Relaxed structures: In2Ga5P6As

In In2Ga5P6As, one In atom in 4 (next to 2 As and 2 P) was replaced by Al, Sn or Pb. All runs used one cell of 28 atoms, in which the atoms and the lattice relaxed.

In2Ga5P6As (P1), relaxed in r2SCAN:
28
Lattice="0.0004 -7.9115 0.0003 8.6665 -1.9783 -0.0133 5.0033 1.9772 8.9963" pbc="T T T"
P 4.666 -7.912 0.947
P 4.666 -3.956 0.946
In 3.143 -5.935 1.293
In 3.143 -1.979 1.293
P 7.804 -5.934 2.189
P 7.804 -1.978 2.189
Ga 6.491 -7.912 2.439
Ga 6.491 -3.957 2.439
P 2.078 -5.933 3.596
P 2.078 -1.977 3.596
Ga 9.467 -5.934 3.897
Ga 9.466 -1.978 3.896
As 5.654 -3.957 4.725
As 5.653 -0.001 4.725
In 4.061 -5.935 5.169
In 4.06 -1.979 5.169
P 8.681 -5.934 6.162
P 8.681 -1.978 6.162
Ga 7.365 -3.957 6.456
Ga 7.365 -0.001 6.456
P 11.79 -7.912 7.503
P 11.79 -3.956 7.503
Ga 10.48 -5.934 7.73
Ga 10.479 -1.978 7.73
P 6.275 -3.956 8.565
P 6.274 0 8.564
Ga 4.992 -5.934 8.972
Ga 4.992 -1.978 8.972

In2Ga5P6As (P1), relaxed in PBEsol:
28
Lattice="0.0007 -7.8906 0.0004 8.6344 -1.9734 -0.0118 4.9862 1.9718 8.9702" pbc="T T T"
P 4.644 -7.892 0.943
P 4.644 -3.946 0.943
In 3.13 -5.92 1.291
In 3.13 -1.974 1.291
P 7.776 -5.919 2.183
P 7.775 -1.973 2.183
Ga 6.467 -7.892 2.427
Ga 6.467 -3.946 2.427
P 2.071 -5.917 3.587
P 2.071 -1.972 3.586
Ga 9.431 -5.919 3.887
Ga 9.431 -1.973 3.887
As 5.633 -3.947 4.711
As 5.633 -0.001 4.711
In 4.044 -5.92 5.156
In 4.044 -1.974 5.156
P 8.651 -5.919 6.144
P 8.651 -1.973 6.144
Ga 7.342 -3.946 6.44
Ga 7.342 -0.001 6.44
P 11.749 -7.891 7.485
P 11.748 -3.946 7.485
Ga 10.443 -5.919 7.707
Ga 10.442 -1.973 7.706
P 6.255 -3.946 8.541
P 6.254 0 8.541
Ga 4.979 -5.918 8.947
Ga 4.979 -1.973 8.947

In2Ga5P6As (P1), relaxed in r2SCAN+rVV10:
28
Lattice="0.0005 -7.8858 0.0004 8.6392 -1.972 -0.0137 4.9871 1.9707 8.9674" pbc="T T T"
P 4.651 -7.887 0.943
P 4.651 -3.944 0.943
In 3.131 -5.915 1.29
In 3.131 -1.973 1.29
P 7.78 -5.915 2.181
P 7.78 -1.972 2.181
Ga 6.472 -7.887 2.428
Ga 6.471 -3.944 2.428
P 2.07 -5.914 3.586
P 2.07 -1.971 3.586
Ga 9.435 -5.915 3.886
Ga 9.435 -1.972 3.885
As 5.638 -3.944 4.708
As 5.638 -0.001 4.707
In 4.049 -5.916 5.153
In 4.048 -1.973 5.152
P 8.653 -5.915 6.143
P 8.653 -1.972 6.143
Ga 7.342 -3.944 6.435
Ga 7.342 -0.001 6.435
P 11.752 -7.886 7.48
P 11.752 -3.943 7.48
Ga 10.446 -5.915 7.704
Ga 10.446 -1.972 7.704
P 6.254 -3.943 8.535
P 6.253 0 8.535
Ga 4.977 -5.915 8.944
Ga 4.977 -1.972 8.943

In2Ga5P6As (P1), relaxed in HSE12s:
28
Lattice="-0.0001 -7.9145 0.0003 8.6724 -1.9785 -0.0119 5.0084 1.9783 9.0046" pbc="T T T"
P 4.663 -7.915 0.947
P 4.664 -3.957 0.947
In 3.149 -5.936 1.294
In 3.149 -1.979 1.294
P 7.806 -5.936 2.193
P 7.806 -1.979 2.193
Ga 6.49 -7.914 2.446
Ga 6.49 -3.957 2.446
P 2.089 -5.936 3.595
P 2.089 -1.979 3.594
Ga 9.478 -5.936 3.897
Ga 9.478 -1.979 3.897
As 5.647 -3.958 4.736
As 5.647 0 4.736
In 4.061 -5.936 5.174
In 4.061 -1.979 5.174
P 8.688 -5.936 6.164
P 8.688 -1.979 6.164
Ga 7.37 -3.957 6.463
Ga 7.37 0 6.463
P 11.801 -7.915 7.507
P 11.801 -3.957 7.507
Ga 10.488 -5.936 7.737
Ga 10.488 -1.979 7.737
P 6.287 -3.958 8.58
P 6.287 0 8.58
Ga 4.999 -5.936 8.981
Ga 4.999 -1.979 8.981

In2Ga5P6As (started in P1), relaxed in HSE06:
{"group": "Cm", "cell": {"a": 17.363, "b": 3.961, "c": 9.742, "beta": 112.2}, "sites": [["As", "2a", 0.4368, 0, 0.5263], ["Ga", "2a", 0.0766, 0.5, 0.7183], ["Ga", "2a", 0.138, 0, 0.4339], ["Ga", "2a", 0.2863, 0, 0.8602], ["Ga", "2a", 0.4317, 0, 0.2723], ["Ga", "2a", 0.4988, 0.5, 0.9974], ["In", "2a", 0.2119, 0.5, 0.1441], ["In", "2a", 0.3555, 0.5, 0.5748], ["P", "2a", 0.0017, 0, 0.2445], ["P", "2a", 0.0637, 0.5, 0.953], ["P", "2a", 0.1456, 0, 0.6854], ["P", "2a", 0.2047, 0.5, 0.3993], ["P", "2a", 0.2912, 0, 0.1058], ["P", "2a", 0.3567, 0.5, 0.8349]]}

Al substituting for In (next to 2 As and 2 P) in In2Ga5P6As (P1), 1 in 4, relaxed in r2SCAN:
28
Lattice="0.0005 -7.8787 0.0004 8.6109 -1.9702 -0.0101 4.9744 1.9689 8.9491" pbc="T T T"
P 4.656 -7.892 0.92
P 4.669 -3.927 0.926
In 3.159 -5.907 1.302
In 3.13 -1.973 1.288
P 7.772 -5.921 2.199
P 7.745 -1.959 2.199
Ga 6.432 -7.868 2.453
Ga 6.454 -3.952 2.464
P 2.068 -1.968 3.579
P 2.18 -5.91 3.654
Ga 9.442 -5.927 3.89
Ga 9.433 -1.953 3.88
As 5.53 -4.036 4.727
As 5.526 0.096 4.719
Al 4.034 -5.91 5.138
In 4.045 -1.97 5.14
P 8.619 -5.912 6.128
P 8.586 -1.968 6.113
Ga 7.288 -3.955 6.422
Ga 7.281 0.014 6.413
P 11.766 -7.882 7.337
P 11.711 -3.938 7.462
Ga 10.433 -5.925 7.659
Ga 10.416 -1.956 7.652
P 6.242 -3.941 8.549
P 6.23 0 8.531
Ga 13.555 -7.879 8.905
Ga 13.568 -3.941 8.922

Al substituting for In (next to 2 As and 2 P) in In2Ga5P6As (P1), 1 in 4, relaxed in PBEsol:
28
Lattice="0.0006 -7.8584 0.0005 8.5843 -1.9653 -0.0096 4.9595 1.9636 8.9247" pbc="T T T"
P 4.636 -7.872 0.916
P 4.65 -3.917 0.923
In 3.148 -5.892 1.3
In 3.119 -1.969 1.288
P 7.748 -5.906 2.192
P 7.722 -1.954 2.192
Ga 6.412 -7.848 2.441
Ga 6.435 -3.942 2.452
P 2.169 -5.895 3.642
P 2.062 -1.963 3.571
Ga 9.411 -5.912 3.88
Ga 9.403 -1.948 3.869
As 5.516 -4.025 4.712
As 5.511 0.095 4.705
Al 4.017 -5.895 5.126
In 4.033 -1.965 5.129
P 8.593 -5.897 6.111
P 8.56 -1.963 6.096
Ga 7.269 -3.944 6.406
Ga 7.262 0.013 6.397
P 11.729 -7.862 7.324
P 11.676 -3.928 7.444
Ga 10.401 -5.911 7.636
Ga 10.383 -1.951 7.629
P 6.225 -3.931 8.527
P 6.213 0.001 8.509
Ga 13.517 -7.859 8.883
Ga 13.53 -3.931 8.899

Al substituting for In (next to 2 As and 2 P) in In2Ga5P6As (P1), 1 in 4, relaxed in r2SCAN+rVV10:
28
Lattice="0.0005 -7.8544 0.0004 8.5851 -1.9642 -0.0104 4.9591 1.9628 8.9217" pbc="T T T"
P 4.641 -7.868 0.916
P 4.655 -3.915 0.923
In 3.147 -5.889 1.298
In 3.119 -1.968 1.286
P 7.75 -5.903 2.192
P 7.722 -1.953 2.192
Ga 6.413 -7.844 2.443
Ga 6.437 -3.94 2.454
P 2.172 -5.892 3.644
P 2.06 -1.962 3.571
Ga 9.412 -5.909 3.88
Ga 9.404 -1.946 3.868
As 5.516 -4.024 4.71
As 5.511 0.096 4.703
Al 4.022 -5.892 5.122
In 4.035 -1.964 5.125
P 8.592 -5.894 6.11
P 8.559 -1.961 6.094
Ga 7.267 -3.943 6.402
Ga 7.259 0.013 6.393
P 11.73 -7.858 7.316
P 11.675 -3.926 7.44
Ga 10.402 -5.908 7.634
Ga 10.383 -1.949 7.627
P 6.222 -3.929 8.522
P 6.21 0 8.504
Ga 13.514 -7.855 8.879
Ga 13.527 -3.929 8.894

Al substituting for In (next to 2 As and 2 P) in In2Ga5P6As (P1), 1 in 4, relaxed in HSE12s:
28
Lattice="0 -7.8812 0.0002 8.6185 -1.9703 -0.0094 4.9798 1.97 8.957" pbc="T T T"
P 4.654 -7.893 0.921
P 4.666 -3.929 0.927
In 3.164 -5.909 1.303
In 3.137 -1.973 1.289
P 7.775 -5.922 2.202
P 7.749 -1.96 2.201
Ga 6.433 -7.869 2.459
Ga 6.454 -3.953 2.47
P 2.08 -1.969 3.577
P 2.187 -5.912 3.651
Ga 9.455 -5.928 3.89
Ga 9.446 -1.954 3.88
As 5.527 -4.036 4.736
As 5.524 0.095 4.729
Al 4.032 -5.912 5.144
In 4.046 -1.97 5.145
P 8.628 -5.913 6.129
P 8.595 -1.968 6.115
Ga 7.294 -3.955 6.428
Ga 7.288 0.015 6.419
P 11.777 -7.884 7.344
P 11.725 -3.939 7.465
Ga 10.443 -5.926 7.665
Ga 10.425 -1.956 7.658
P 6.243 0.001 8.545
P 6.255 -3.942 8.563
Ga 13.57 -7.881 8.914
Ga 13.583 -3.942 8.931

Al substituting for In (next to 2 As and 2 P) in In2Ga5P6As (P1), 1 in 4, relaxed in HSE06:
28
Lattice="0 -7.8882 0.0002 8.6276 -1.9721 -0.0098 4.9847 1.9718 8.9653" pbc="T T T"
P 4.66 -7.9 0.921
P 4.671 -3.932 0.928
In 3.167 -5.914 1.305
In 3.14 -1.974 1.29
P 7.784 -5.927 2.204
P 7.758 -1.962 2.203
Ga 6.441 -7.876 2.46
Ga 6.462 -3.956 2.471
P 2.081 -1.971 3.581
P 2.188 -5.918 3.655
Ga 9.464 -5.933 3.894
Ga 9.455 -1.956 3.884
As 5.534 -4.04 4.74
As 5.53 0.096 4.732
Al 4.036 -5.917 5.148
In 4.05 -1.971 5.15
P 8.636 -5.919 6.135
P 8.604 -1.97 6.121
Ga 7.302 -3.959 6.434
Ga 7.296 0.015 6.425
P 11.789 -7.891 7.351
P 11.736 -3.942 7.473
Ga 10.454 -5.931 7.672
Ga 10.436 -1.958 7.665
P 6.261 -3.946 8.57
P 6.249 0.001 8.552
Ga 13.584 -7.888 8.922
Ga 13.596 -3.945 8.939

Sn substituting for In (next to 2 As and 2 P) in In2Ga5P6As (P1), 1 in 4, relaxed in r2SCAN:
28
Lattice="-0.0391 -7.9278 0.0131 8.6701 -1.9393 -0.0134 5.0176 1.9916 9.0542" pbc="T T T"
P 4.636 -7.917 0.956
P 4.658 -3.943 0.954
In 3.126 -5.923 1.294
In 3.134 -1.964 1.304
P 7.796 -5.92 2.208
P 7.804 -1.946 2.203
Ga 6.463 -7.887 2.449
Ga 6.498 -3.931 2.432
P 2.037 -5.971 3.607
P 2.063 -1.993 3.615
Ga 9.448 -5.907 3.932
Ga 9.447 -1.962 3.934
As 5.676 -3.899 4.749
As 5.656 0.007 4.754
Sn 4.035 -5.89 5.215
In 4.015 -1.957 5.22
P 8.666 -5.92 6.206
P 8.675 -1.951 6.205
Ga 7.37 -3.934 6.526
Ga 7.376 0.038 6.518
P 11.763 -7.902 7.589
P 11.785 -3.928 7.568
Ga 10.456 -5.902 7.791
Ga 10.467 -1.954 7.79
P 6.265 -3.956 8.626
P 6.28 0.01 8.626
Ga 4.994 -1.973 9.037
Ga 4.982 -5.93 9.055

Sn substituting for In (next to 2 As and 2 P) in In2Ga5P6As (P1), 1 in 4, relaxed in PBEsol:
28
Lattice="-0.0374 -7.9123 0.0141 8.6306 -1.9372 -0.0149 4.9922 1.9856 9.0258" pbc="T T T"
P 4.612 -7.903 0.949
P 4.633 -3.933 0.947
In 3.115 -5.911 1.293
In 3.119 -1.959 1.302
P 7.764 -5.91 2.202
P 7.767 -1.943 2.194
Ga 6.435 -7.872 2.434
Ga 6.468 -3.927 2.419
P 2.032 -5.958 3.598
P 2.051 -1.987 3.602
Ga 9.407 -5.895 3.923
Ga 9.403 -1.958 3.922
As 5.644 -3.894 4.735
As 5.633 -0.009 4.736
Sn 4.021 -5.891 5.201
In 3.987 -1.957 5.209
P 8.625 -5.91 6.185
P 8.63 -1.951 6.182
Ga 7.336 -3.931 6.512
Ga 7.345 0.037 6.501
P 11.73 -3.921 7.548
P 11.708 -7.887 7.561
Ga 10.408 -5.89 7.762
Ga 10.416 -1.952 7.758
P 6.235 -3.95 8.605
P 6.25 0.009 8.601
Ga 4.961 -5.921 9.029
Ga 4.975 -1.969 9.013

Sn substituting for In (next to 2 As and 2 P) in In2Ga5P6As (P1), 1 in 4, relaxed in r2SCAN+rVV10:
28
Lattice="-0.0458 -7.8983 0.0173 8.6302 -1.9246 -0.0111 4.9984 1.9837 9.0271" pbc="T T T"
P 4.608 -7.887 0.956
P 4.634 -3.926 0.954
In 3.105 -5.898 1.295
In 3.116 -1.954 1.306
P 7.761 -5.894 2.205
P 7.769 -1.93 2.199
Ga 6.425 -7.848 2.445
Ga 6.471 -3.91 2.423
P 2.026 -5.955 3.602
P 2.052 -1.99 3.609
Ga 9.402 -5.882 3.927
Ga 9.403 -1.95 3.928
As 5.654 -3.881 4.733
As 5.629 0.014 4.74
Sn 4.013 -5.858 5.206
In 3.996 -1.946 5.208
P 8.624 -5.896 6.192
P 8.633 -1.939 6.189
Ga 7.337 -3.916 6.51
Ga 7.341 0.044 6.501
P 11.706 -7.872 7.572
P 11.73 -3.91 7.55
Ga 10.407 -5.877 7.77
Ga 10.418 -1.944 7.768
P 6.235 -3.941 8.601
P 6.253 0.01 8.603
Ga 4.957 -5.908 9.034
Ga 4.972 -1.966 9.012

Sn substituting for In (next to 2 As and 2 P) in In2Ga5P6As (P1), 1 in 4, relaxed in HSE06:
28
Lattice="0.013 -7.9269 0.0104 8.7217 -1.9963 -0.0011 5.0404 1.9615 9.0407" pbc="T T T"
P 4.706 -7.938 0.967
P 4.692 -3.961 0.955
In 3.184 -5.95 1.298
In 3.163 -1.987 1.298
P 7.857 -5.958 2.218
P 7.854 -1.998 2.207
Ga 6.552 -7.945 2.449
Ga 6.532 -3.979 2.436
P 2.082 -5.941 3.602
P 2.098 -1.981 3.606
Ga 9.523 -5.947 3.931
Ga 9.514 -2.007 3.928
As 5.701 -3.951 4.762
As 5.715 -0.066 4.758
Sn 4.103 -5.979 5.193
In 4.048 -2.002 5.21
P 8.748 -5.965 6.205
P 8.751 -2.009 6.201
Ga 7.428 -3.987 6.518
Ga 7.436 -0.028 6.512
P 11.883 -7.95 7.579
P 11.886 -3.992 7.569
Ga 10.554 -5.959 7.785
Ga 10.553 -2.021 7.778
P 6.34 -3.982 8.629
P 6.328 -0.021 8.616
Ga 5.06 -5.963 9.031
Ga 5.046 -2.004 9.029

Pb substituting for In (next to 2 As and 2 P) in In2Ga5P6As (P1), 1 in 4, relaxed in r2SCAN:
28
Lattice="-0.015 -7.9258 0.0063 8.7329 -1.965 -0.0184 5.041 1.9838 9.0436" pbc="T T T"
P 4.673 -7.914 0.974
P 4.669 -3.968 0.965
In 3.128 -5.94 1.296
In 3.155 -1.976 1.296
P 7.839 -5.924 2.188
P 7.875 -1.977 2.17
Ga 6.542 -7.927 2.429
Ga 6.537 -3.933 2.405
P 1.97 -5.958 3.551
P 2.077 -1.99 3.61
Ga 9.497 -5.923 3.909
Ga 9.501 -1.986 3.918
As 5.789 -3.831 4.721
As 5.767 -0.091 4.732
Pb 4.1 -5.908 5.192
In 4.049 -1.975 5.207
P 8.74 -5.934 6.198
P 8.782 -1.97 6.212
Ga 7.447 -3.934 6.502
Ga 7.449 -0.003 6.501
P 11.874 -3.957 7.556
P 11.827 -7.917 7.664
Ga 10.531 -5.927 7.801
Ga 10.553 -1.981 7.805
P 6.315 -3.957 8.588
P 6.323 0 8.6
Ga 5.038 -5.936 9.028
Ga 5.029 -1.982 9.02

Pb substituting for In (next to 2 As and 2 P) in In2Ga5P6As (P1), 1 in 4, relaxed in PBEsol:
28
Lattice="-0.0242 -7.9067 0.0062 8.695 -1.9501 -0.0168 5.0243 1.985 9.028" pbc="T T T"
P 4.642 -7.895 0.965
P 4.646 -3.945 0.959
In 3.116 -5.918 1.293
In 3.135 -1.963 1.298
P 7.805 -5.908 2.191
P 7.844 -1.961 2.168
Ga 6.502 -7.899 2.417
Ga 6.509 -3.917 2.397
P 1.984 -5.944 3.559
P 2.055 -1.985 3.599
Ga 9.453 -5.902 3.91
Ga 9.461 -1.967 3.915
As 5.752 -3.792 4.714
As 5.739 -0.116 4.723
Pb 4.106 -5.894 5.177
In 3.993 -1.962 5.211
P 8.693 -5.911 6.186
P 8.741 -1.954 6.199
Ga 7.414 -3.914 6.497
Ga 7.415 0.008 6.497
P 11.783 -7.881 7.624
P 11.817 -3.935 7.557
Ga 10.477 -5.9 7.779
Ga 10.51 -1.957 7.785
P 6.29 -3.941 8.581
P 6.298 0.005 8.59
Ga 5.017 -5.914 9.012
Ga 5.01 -1.971 9.011

Pb substituting for In (next to 2 As and 2 P) in In2Ga5P6As (P1), 1 in 4, relaxed in r2SCAN+rVV10:
28
Lattice="-0.0159 -7.8972 0.0074 8.704 -1.9569 -0.0186 5.0241 1.976 9.0127" pbc="T T T"
P 4.655 -7.885 0.971
P 4.65 -3.954 0.962
In 3.114 -5.919 1.295
In 3.142 -1.968 1.293
P 7.814 -5.902 2.181
P 7.851 -1.969 2.161
Ga 6.52 -7.897 2.418
Ga 6.515 -3.918 2.392
P 1.962 -5.938 3.543
P 2.068 -1.984 3.6
Ga 9.463 -5.902 3.899
Ga 9.467 -1.98 3.908
As 5.772 -3.814 4.702
As 5.75 -0.092 4.713
Pb 4.088 -5.885 5.176
In 4.034 -1.967 5.191
P 8.709 -5.912 6.179
P 8.753 -1.963 6.193
Ga 7.423 -3.919 6.48
Ga 7.424 -0.003 6.479
P 11.834 -3.943 7.532
P 11.788 -7.888 7.639
Ga 10.494 -5.906 7.773
Ga 10.519 -1.974 7.779
P 6.293 -3.943 8.558
P 6.301 0 8.569
Ga 5.023 -5.914 8.997
Ga 5.014 -1.975 8.991

Pb substituting for In (next to 2 As and 2 P) in In2Ga5P6As (P1), 1 in 4, relaxed in HSE06:
28
Lattice="-0.0013 -7.9316 -0.0008 8.7513 -1.9816 -0.0132 5.0534 1.9846 9.0597" pbc="T T T"
P 4.688 -7.924 0.971
P 4.676 -3.975 0.965
In 3.144 -5.951 1.295
In 3.167 -1.982 1.299
P 7.856 -5.938 2.195
P 7.89 -1.99 2.176
Ga 6.565 -7.947 2.43
Ga 6.544 -3.946 2.415
P 1.998 -5.951 3.553
P 2.088 -1.984 3.609
Ga 9.525 -5.938 3.911
Ga 9.525 -1.993 3.922
As 5.792 -3.828 4.738
As 5.787 -0.125 4.747
Pb 4.137 -5.939 5.188
In 4.045 -1.982 5.218
P 8.767 -5.946 6.204
P 8.814 -1.982 6.223
Ga 7.47 -3.944 6.51
Ga 7.472 -0.018 6.517
P 11.908 -3.969 7.572
P 11.877 -7.926 7.662
Ga 10.564 -5.941 7.81
Ga 10.59 -1.988 7.821
P 6.345 -3.96 8.606
P 6.348 -0.003 8.622
Ga 5.067 -5.944 9.034
Ga 5.049 -1.985 9.036
